Relaxed structures: MoSe2

In strained MoSe2, one Mo atom in 8 was replaced by Al, Sb or Bi. All runs used one cell of 24 atoms, in which the atoms and the lattice normal to the strained plane relaxed.

MoSe2 (P63/mmc), under +3% of biaxial strain in the (0001) plane, relaxed in PBE+D3(BJ) (VASP):
{"group": "P6_3/mmc", "cell": {"a": 3.377, "c": 12.575}, "sites": [["Mo", "2d", "1/3", "2/3", 0.75], ["Se", "4f", "1/3", "2/3", 0.1194]]}

Al substituting for Mo in MoSe2 (P63/mmc), under +3% of biaxial strain in the (0001) plane, 1 in 8, spin-polarized, relaxed in PBE+D3(BJ) (VASP):
{"group": "P-6m2", "cell": {"a": 6.753, "c": 12.509}, "sites": [["Al", "1b", 0, 0, 0.5], ["Mo", "1c", "1/3", "2/3", 0], ["Mo", "3j", 0.3334, 0.1667, 0], ["Mo", "3k", 0.0003, 0.5001, 0.5], ["Se", "2g", 0, 0, 0.131], ["Se", "2h", "1/3", "2/3", 0.3689], ["Se", "6n", 0.3348, 0.1674, 0.3692], ["Se", "6n", 0.5001, 0.0001, 0.1313]]}

Sb substituting for Mo in MoSe2 (P63/mmc), under +3% of biaxial strain in the (0001) plane, 1 in 8, spin-polarized, relaxed in PBE+D3(BJ) (VASP):
{"group": "P-6m2", "cell": {"a": 6.753, "c": 12.537}, "sites": [["Mo", "1c", "1/3", "2/3", 0], ["Mo", "3j", 0.3335, 0.1668, 0], ["Mo", "3k", 0.504, 0.0079, 0.5], ["Sb", "1b", 0, 0, 0.5], ["Se", "2g", 0, 0, 0.1308], ["Se", "2h", "1/3", "2/3", 0.3723], ["Se", "6n", 0.0001, 0.5, 0.131], ["Se", "6n", 0.3533, 0.1767, 0.364]]}

Bi substituting for Mo in MoSe2 (P63/mmc), under +3% of biaxial strain in the (0001) plane, 1 in 8, relaxed in PBE+D3(BJ) (VASP):
{"group": "P-6m2", "cell": {"a": 6.753, "c": 12.584}, "sites": [["Bi", "1b", 0, 0, 0.5], ["Mo", "1c", "1/3", "2/3", 0], ["Mo", "3j", 0.3336, 0.1668, 0], ["Mo", "3k", 0.5057, 0.0115, 0.5], ["Se", "2g", 0, 0, 0.1305], ["Se", "2h", "1/3", "2/3", 0.374], ["Se", "6n", 0.0003, 0.5001, 0.1304], ["Se", "6n", 0.3643, 0.1822, 0.3599]]}
